Relaxed structures: MgHg2S2Se

Films of MgHg2S2Se with (11-20) faces were cut to different thicknesses. Each has the bulk's composition, and bare surfaces. Indices refer to the conventional cell of the ordered crystal (P3m1). The in-plane lattice was held at the bulk's, and all atoms relaxed.

The (11-20) surface of MgHg2S2Se (P3m1), 4.3 Å film, relaxed in PBE (VASP):
12
Lattice="10.3072 0 0 0 7.3656 0 0 0 15.1261" pbc="T T F"
Se 9.478 0.609 6.102
S 1.705 4.271 6.33
S 5.605 6.204 6.804
Hg 7.282 1.326 7.03
Hg 3.816 3.566 7.12
Mg 0.458 2.438 7.476
Mg 0.458 6.121 7.65
Hg 3.816 7.249 8.006
Hg 7.282 5.008 8.096
S 5.605 2.521 8.322
S 1.705 0.589 8.796
Se 9.478 4.292 9.024

The (11-20) surface of MgHg2S2Se (P3m1), 6.4 Å film, relaxed in PBE (VASP):
18
Lattice="10.3072 0 0 0 7.3656 0 0 0 17.2521" pbc="T T F"
Se 9.556 1.248 6.362
S 2.485 3.694 6.359
S 5.987 6.207 6.368
Hg 7.024 1.073 6.945
Mg 0.146 3.554 6.867
Hg 3.573 5.874 6.864
S 2.467 0.082 8.626
Mg 0 0.167 8.626
Hg 3.14 2.608 8.626
S 5.821 2.605 8.626
Hg 6.644 5.096 8.626
Se 9.417 5.068 8.626
Hg 7.024 1.073 10.308
Mg 0.146 3.554 10.386
Hg 3.573 5.874 10.388
Se 9.556 1.248 10.89
S 2.485 3.694 10.894
S 5.987 6.207 10.884

The (11-20) surface of MgHg2S2Se (P3m1), 8.5 Å film, relaxed in PBE (VASP):
24
Lattice="10.3072 0 0 0 7.3656 0 0 0 19.3782" pbc="T T F"
Se 9.558 1.246 6.31
S 2.5 3.833 6.275
S 5.893 6.268 6.34
Mg 0.24 3.472 7.03
Hg 7.086 1.018 7.103
Hg 3.501 5.989 7.128
Hg 3.388 2.429 8.149
Hg 6.75 4.82 8.189
Mg 0.003 0.096 8.481
Se 9.437 5.009 8.716
S 2.445 0.141 8.812
S 5.889 2.507 8.764
S 2.445 3.824 10.566
S 5.889 6.19 10.614
Se 9.437 1.326 10.663
Mg 0.003 3.779 10.897
Hg 6.75 1.137 11.189
Hg 3.388 6.112 11.229
Hg 3.501 2.306 12.25
Hg 7.086 4.701 12.275
Mg 0.24 7.155 12.348
S 5.893 2.585 13.038
S 2.5 0.15 13.104
Se 9.558 4.929 13.069
